Computed properties of SrCdAsI (R-3m)

The starting structure is a calculated one from the Alexandria database (agm005216808).

How was it computed?
r2SCAN+D3(BJ): meta-GGA DFT (our DFT code), gave the structure
HSE06+D3(BJ): hybrid DFT (our DFT code), relaxed for itself
rVV10: plane-wave DFT (our DFT code), relaxed for itself

Computing times, on virtual CPUs of a shared AMD EPYC server
Method | k-points | One run
r2SCAN+D3(BJ) (our DFT code) | 7×7×7 | 81 s on 1 CPU
r2SCAN+D3(BJ) (VASP) | 7×7×7 | not given
rVV10 (our DFT code) | 7×7×7 | 55 s on 1 CPU
r2SCAN+rVV10 (VASP) | 7×7×7 | not given
TASK (VASP) | 7×7×7 | not given
CAM-B3LYP (VASP) | 4×4×4 | not given
HSE06+D3(BJ) (our DFT code) | 4×4×4 | 66 s on 2 CPUs
One run is the wall time to compute the 8-atom cell from scratch, at fixed geometry with those k-points, plus any analysis of its bands, orbitals and charges, which differs between methods. Semilocal runs correct the energies, forces and stresses of HSE06+D3(BJ) (our DFT code) for a coarse k-mesh, and a single run's time leaves them out.

Spin-orbit coupling is left out of the properties listed below, though the crystal holds I. The formation energy's elemental references include the I2 molecule. HSE06+D3(BJ) (our DFT code): In tests on layered crystals, this functional made a layer's own lattice about 1% too small, and put the layers about 3% too close. The HSE06+D3(BJ) k-mesh is coarse, which can put its gap about 0.05 eV off. A review of the runs doubts the band gap from CAM-B3LYP (VASP), as the k-mesh, or the interpolation on it, may be too coarse.

Where are the atoms?
{"space_group": "R-3m (No. 166, hexagonal axes)", "abc_angstrom": [4.509, 4.509, 43.978], "angles": [90, 90, 120], "sites": [["As", "6c", 0, 0, 0.375], ["Sr", "6c", 0, 0, 0.0836], ["Cd", "6c", 0, 0, 0.3112], ["I", "6c", 0, 0, 0.2059]]}

What does the calculation predict?
Property | r2SCAN+D3(BJ) | HSE06+D3(BJ) | rVV10
Band gap (eV) | 1.09 | 1.57 | 0.50
Formation energy (eV/atom) | −1.306 | −1.293 | −1.149
Volume per atom (Å³) | 32.26 | 30.73 | 33.09
Bulk modulus (GPa) | n/a | 31 | 26
Harmonic-mean electron mass (m_e) | 0.156 | 0.169 | 0.108
Harmonic-mean hole mass (m_e) | 0.34 | 0.33 | 0.26

In r2SCAN+D3(BJ) the gap is nearly direct; the valence edge is mainly As p; the conduction edge is mainly Cd s. CAM-B3LYP typically makes a semiconductor's gap 2.5 eV too wide. The hybrid CAM-B3LYP in the program VASP disagrees on the band gap, giving 4.42 eV.

What is known of its stability?
At 0 K, r2SCAN+D3(BJ) finds no imaginary vibration at the zone centre.